Relaxed structures: MgO

Hydrostatic pressure was applied to MgO. The atoms and the lattice relaxed at each pressure.

MgO (Fm-3m), at 1.5 GPa, relaxed in PBE (VASP):
{"group": "Fm-3m", "cell": {"a": 4.231}, "sites": [["Mg", "4a", 0, 0, 0], ["O", "4b", 0, 0, 0.5]]}

MgO (Fm-3m), at 1.5 GPa, relaxed in r2SCAN+D4 (VASP):
{"group": "Fm-3m", "cell": {"a": 4.173}, "sites": [["Mg", "4a", 0, 0, 0], ["O", "4b", 0, 0, 0.5]]}

MgO (Fm-3m), at 3 GPa, relaxed in PBE (VASP):
{"group": "Fm-3m", "cell": {"a": 4.218}, "sites": [["Mg", "4a", 0, 0, 0], ["O", "4b", 0, 0, 0.5]]}

MgO (Fm-3m), at 3 GPa, relaxed in r2SCAN+D4 (VASP):
{"group": "Fm-3m", "cell": {"a": 4.161}, "sites": [["Mg", "4a", 0, 0, 0], ["O", "4b", 0, 0, 0.5]]}

MgO (Fm-3m), at 4.5 GPa, relaxed in PBE (VASP):
{"group": "Fm-3m", "cell": {"a": 4.206}, "sites": [["Mg", "4a", 0, 0, 0], ["O", "4b", 0, 0, 0.5]]}

MgO (Fm-3m), at 4.5 GPa, relaxed in r2SCAN+D4 (VASP):
{"group": "Fm-3m", "cell": {"a": 4.15}, "sites": [["Mg", "4a", 0, 0, 0], ["O", "4b", 0, 0, 0.5]]}
